Computed properties of CsAlSi (P-6m2)

The starting structure is a calculated one from the Alexandria database (agm001261512).

The geometry is from r2SCAN (VASP, 450 eV cutoff) under symmetry constraints. Values from the hybrid HSE06 (VASP) follow a separate relaxation.

Computing times, on virtual CPUs of a shared Intel Xeon server
Method | k-points | One run
r2SCAN (VASP) | 8×8×5 | not given
MS2 (GPAW) | 8×8×5 | 35 s on 2 CPUs
SOGGA11-X (VASP) | 4×4×3 | not given
HSE06 (VASP) | 8×8×6 | not given
RPA@r2SCAN (VASP) | n/a | not given
One run is the wall time to compute the 3-atom cell from scratch, at fixed geometry with those k-points, plus any analysis of its bands, orbitals and charges, which differs between methods. HSE06 (VASP) takes its exact exchange from every second k-point along each axis. Semilocal runs correct the energies, forces and stresses of SOGGA11-X (VASP) for a coarse k-mesh, and a single run's time leaves them out. The RPA's time for a cell covers about twenty starts of its program, on the primitive cell and several k-meshes, which count as one run.

The HSE06 k-mesh misses a band edge, which was reached by a step of 0.32 eV along the r2SCAN bands. A mobility here is the drift mobility that phonons alone allow, with no impurities, defects or alloy disorder; a Hall mobility can be 0.6 to 2 times that. It is from the Boltzmann equation at the r2SCAN geometry, with bands fitted to a separate HSE06 run and spin–orbit coupling added. The phonons and couplings are PBEsol's, as the program for them takes no meta-GGA. The phonons are adjusted to match the speeds of sound and zone-centre vibrations of r2SCAN (VASP), and PBEsol's permittivity is lowered by a rule tuned to measured ones. In tests with r2SCAN the mobility was 0.7 to 1.2 times the highest measured one for the purest crystals (Si, Ge, GaAs and InP). Across 33 crystals this ratio was typically 1.3, as it was with PBEsol, and between 0.8 and 5 in four cases out of five. A change of under about 10% can be numerical. For electrons, two kinds of valley lie so close in energy that HSE06's usual error could change the mobility greatly.

Property | r2SCAN | HSE06
Band gap (eV) | 0.31 | 0.53
Formation energy (eV/atom) | −0.069 | −0.014
Volume per atom (Å³) | 32.69 | 32.52
Electron mobility at 300 K (mean over directions), in cm²/(V s) | 311 | n/a

In r2SCAN the gap is indirect; the valence edge is mainly Si p; the conduction edge is mainly Al p and Cs d. SOGGA11-X typically makes a semiconductor's gap 1.6 eV too wide. The hybrid SOGGA11-X in the program VASP disagrees on the band gap, giving 1.92 eV. GAM in the program VASP disagrees on the formation energy, giving 0.469 eV/atom.

At 0 K, r2SCAN finds no imaginary vibration at the zone centre. The RPA's numerical error is about 5 meV per atom in a crystal with a clear gap and 15 in one without, or at times three times that, so it doesn't resolve smaller differences. In RPA@r2SCAN (VASP), at the r2SCAN geometry, this crystal's formation energy from the elements is −0.104 eV/atom.

The crystal is hexagonal, P-6m2 (No. 187), with a = 4.256 Å, c = 6.250 Å. Its sites are Al 1d (1/3, 2/3, 1/2); Si 1f (2/3, 1/3, 1/2); Cs 1a (0, 0, 0).